Relaxed structures: Nb2WSi6

One point defect at a time was put into Nb2WSi6: Nb vacancy; W vacancy; Nb-on-W antisite. The perfect cell has 36 atoms. Its lattice was held, and the atoms relaxed.

A neutral Nb vacancy in Nb2WSi6 (C222), 36-atom cell, relaxed in r2SCAN:
{"group": "C2", "cell": {"a": 9.44, "b": 13.062, "c": 9.502, "beta": 119.78}, "sites": [["Nb", "2a", 0, 0.8336, 0], ["Nb", "2b", 0, 0.3332, 0.5], ["Nb", "2b", 0, 0.8335, 0.5], ["Nb", "4c", 0.2461, 0.169, 0.4948], ["Nb", "4c", 0.2494, 0.6643, 0.0017], ["Si", "4c", 0.076, 0.1707, 0.1548], ["Si", "4c", 0.0899, 0.6652, 0.672], ["Si", "4c", 0.0918, 0.1656, 0.6734], ["Si", "4c", 0.0928, 0.6651, 0.1732], ["Si", "4c", 0.1545, 0.4934, 0.0759], ["Si", "4c", 0.1663, 0.3364, 0.3172], ["Si", "4c", 0.1686, 0.3343, 0.8296], ["Si", "4c", 0.1689, 0.8341, 0.3276], ["Si", "4c", 0.17, 0.0005, 0.0907], ["Si", "4c", 0.1702, 0.0015, 0.5881], ["Si", "4c", 0.1731, 0.5, 0.5912], ["Si", "4c", 0.1791, 0.8332, 0.8311], ["W", "4c", 0.0019, 0.5006, 0.7514], ["W", "4c", 0.0027, 0.9993, 0.7523]]}

A neutral Nb vacancy in Nb2WSi6 (C222), 36-atom cell, relaxed in PBEsol:
{"group": "C2", "cell": {"a": 9.409, "b": 13.052, "c": 9.461, "beta": 119.82}, "sites": [["Nb", "2a", 0, 0.8336, 0], ["Nb", "2b", 0, 0.3334, 0.5], ["Nb", "2b", 0, 0.8336, 0.5], ["Nb", "4c", 0.2462, 0.1688, 0.4948], ["Nb", "4c", 0.2493, 0.6642, 0.0016], ["Si", "4c", 0.0763, 0.1712, 0.1552], ["Si", "4c", 0.0892, 0.6653, 0.6712], ["Si", "4c", 0.091, 0.1658, 0.6725], ["Si", "4c", 0.0921, 0.6651, 0.1722], ["Si", "4c", 0.1548, 0.4931, 0.0759], ["Si", "4c", 0.1663, 0.3363, 0.3193], ["Si", "4c", 0.1683, 0.3342, 0.8308], ["Si", "4c", 0.1688, 0.834, 0.3285], ["Si", "4c", 0.1695, 0.0005, 0.0902], ["Si", "4c", 0.1697, 0.0015, 0.5876], ["Si", "4c", 0.1725, 0.5, 0.5902], ["Si", "4c", 0.1781, 0.8329, 0.8321], ["W", "4c", 0.0016, 0.5007, 0.751], ["W", "4c", 0.0028, 0.9993, 0.7525]]}

A neutral W vacancy in Nb2WSi6 (C222), 36-atom cell, relaxed in r2SCAN:
{"group": "F222", "cell": {"a": 9.44, "b": 13.062, "c": 16.494}, "sites": [["Nb", "16k", 0.1246, 0.1678, 0.1259], ["Nb", "16k", 0.1275, 0.1662, 0.6245], ["Si", "8g", 0, 0, 0.168], ["Si", "8g", 0, 0, 0.3307], ["Si", "16k", 0.1171, 0.1606, 0.9611], ["Si", "16k", 0.1181, 0.1641, 0.29], ["Si", "16k", 0.1195, 0.1656, 0.7898], ["Si", "16k", 0.1306, 0.1668, 0.4611], ["Si", "16k", 0.2455, 0.0016, 0.0784], ["W", "4b", 0, 0, 0.5], ["W", "8i", 0.25, 0.0003, 0.75]]}

A neutral W vacancy in Nb2WSi6 (C222), 36-atom cell, relaxed in PBEsol:
{"group": "F222", "cell": {"a": 9.409, "b": 13.052, "c": 16.416}, "sites": [["Nb", "16k", 0.1247, 0.1677, 0.1259], ["Nb", "16k", 0.1275, 0.1661, 0.6244], ["Si", "8g", 0, 0, 0.1671], ["Si", "8g", 0, 0, 0.331], ["Si", "16k", 0.1172, 0.1604, 0.9608], ["Si", "16k", 0.1187, 0.1642, 0.2903], ["Si", "16k", 0.12, 0.1657, 0.7901], ["Si", "16k", 0.1301, 0.167, 0.4609], ["Si", "16k", 0.246, 0.0017, 0.0793], ["W", "4b", 0, 0, 0.5], ["W", "8i", 0.25, 0.0003, 0.75]]}

A neutral Nb-on-W antisite in Nb2WSi6 (C222), 36-atom cell, relaxed in r2SCAN:
{"group": "F222", "cell": {"a": 9.44, "b": 13.062, "c": 16.494}, "sites": [["Nb", "4a", 0, 0, 0], ["Nb", "16k", 0.1242, 0.167, 0.6253], ["Nb", "16k", 0.1245, 0.1666, 0.1249], ["Si", "8g", 0, 0, 0.1706], ["Si", "8g", 0, 0, 0.33], ["Si", "16k", 0.1193, 0.1657, 0.2892], ["Si", "16k", 0.1197, 0.1657, 0.789], ["Si", "16k", 0.1303, 0.1657, 0.4608], ["Si", "16k", 0.1312, 0.1666, 0.9604], ["Si", "16k", 0.2487, 0.0002, 0.5802], ["W", "4b", 0, 0, 0.5], ["W", "8i", 0.25, 0.0002, 0.25]]}

A neutral Nb-on-W antisite in Nb2WSi6 (C222), 36-atom cell, relaxed in PBEsol:
{"group": "F222", "cell": {"a": 9.409, "b": 13.052, "c": 16.416}, "sites": [["Nb", "4a", 0, 0, 0], ["Nb", "16k", 0.1242, 0.1669, 0.6253], ["Nb", "16k", 0.1246, 0.1665, 0.1249], ["Si", "8g", 0, 0, 0.17], ["Si", "8g", 0, 0, 0.3304], ["Si", "16k", 0.1199, 0.1658, 0.2896], ["Si", "16k", 0.1202, 0.1658, 0.7895], ["Si", "16k", 0.1298, 0.1657, 0.4604], ["Si", "16k", 0.1305, 0.1667, 0.9601], ["Si", "16k", 0.249, 0.0002, 0.5806], ["W", "4b", 0, 0, 0.5], ["W", "8i", 0.25, 0.0002, 0.25]]}
